KSbF4 (C2)

KSbF4 was built from CsAsF4 (C2) by replacing As by Sb, then replacing Cs by K.

Structure relaxed by r2SCAN in the program VASP. Also run on that structure: the hybrid HSE06 (VASP). Relaxed separately: PBEsol (GPAW) and the machine-learned potential SevenNet-0.

Computing times, on virtual CPUs of a shared Intel Xeon server
Method | k-points | One run
r2SCAN (VASP) | 6×6×4 | not given
PBEsol (GPAW) | 6×6×4 | 1.7 min on 2 CPUs
mBJ (VASP) | 6×6×4 | not given
mTASK (VASP) | 6×6×4 | not given
DSH (VASP) | 4×4×2 | not given
HSE06 (VASP) | 4×4×3 | not given
HSE06+BSE (VASP) | 5×5×3 | not given
SevenNet-0 | n/a | under 1 s on 1 CPU
One run is the wall time to compute the 6-atom cell from scratch, at fixed geometry with those k-points, plus any analysis of its bands, orbitals and charges, which differs between methods. One run of DSH (VASP) leaves out the run for its permittivity. Semilocal runs correct the energies, forces and stresses of HSE06 (VASP) for a coarse k-mesh, and a single run's time leaves them out. The time of a method with +BSE in its name includes its semilocal bands and screening, but not the run whose gap it borrows.

Spin-orbit coupling is left out of the properties listed below, though the crystal holds Sb. The HSE06 k-mesh is coarse, which can put its gap about 0.05 eV off.

The crystal is monoclinic (C2). Its primitive cell in POSCAR format:
KSbF4
1.0
3.8089 -2.2943 -0.3229
3.8089 2.2943 -0.3229
-1.3326 0 6.1921
F Sb K
4 1 1
Direct
0.6169 0.6487 0.8313
0.3513 0.3831 0.1687
0.3967 0.9097 0.4427
0.0903 0.6033 0.5573
0.5599 0.4401 0.5
0.0261 0.9739 0

K has 8 F at 2.69 to 3.00 Å; Sb has 4 F at 1.96 to 2.08 Å.

At 0 K, PBEsol finds no imaginary vibration at the zone centre, though PBEsol in the program VASP finds almost no stiffness against one strain.

Band gap (eV): r2SCAN gives 4.79, HSE06 gives 5.68, PBEsol gives 4.28
Formation energy (eV/atom): r2SCAN gives −2.741, PBEsol gives −2.530, SevenNet-0 gives −2.539
Volume per atom (Å³): r2SCAN gives 17.71, PBEsol gives 17.88, SevenNet-0 gives 19.08
Bulk modulus (GPa): r2SCAN gives 20, PBEsol gives 19
Harmonic-mean electron mass (m_e): r2SCAN gives 1.518, HSE06 gives 1.441, PBEsol gives 1.627
Shear modulus (GPa): r2SCAN gives 9, PBEsol gives 7

In r2SCAN the valence edge is mainly F p and Sb s; the conduction edge is mainly Sb p and F p. The hybrid DSH in the program VASP disagrees on the band gap, giving 8.03 eV. Excitons were added by the Bethe-Salpeter equation (HSE06+BSE, in VASP), on PBEsol bands moved rigidly to the gap of HSE06. In tests, such excitons' binding energies lay up to 35% above those of published calculations. The ions are held still. In a polar crystal their screening weakens the real binding, at times severalfold if it is well under 1 eV. The equation's k-mesh and limited bands can put its refractive index 5% off, or 10% near the absorption edge. HSE06's gap is often 1 to 3 eV too narrow in a wide-gap crystal, and about 1 eV in a thin film, which puts the excitons too low by as much, and an index up to 15% too high. In HSE06+BSE, the lowest direct exciton's binding energy is 1.73 eV, the lowest bright exciton's energy is 4.03 eV and the mean refractive index at 589 nm is 1.73. The binding energy counts from the smallest direct gap, and that exciton is bright.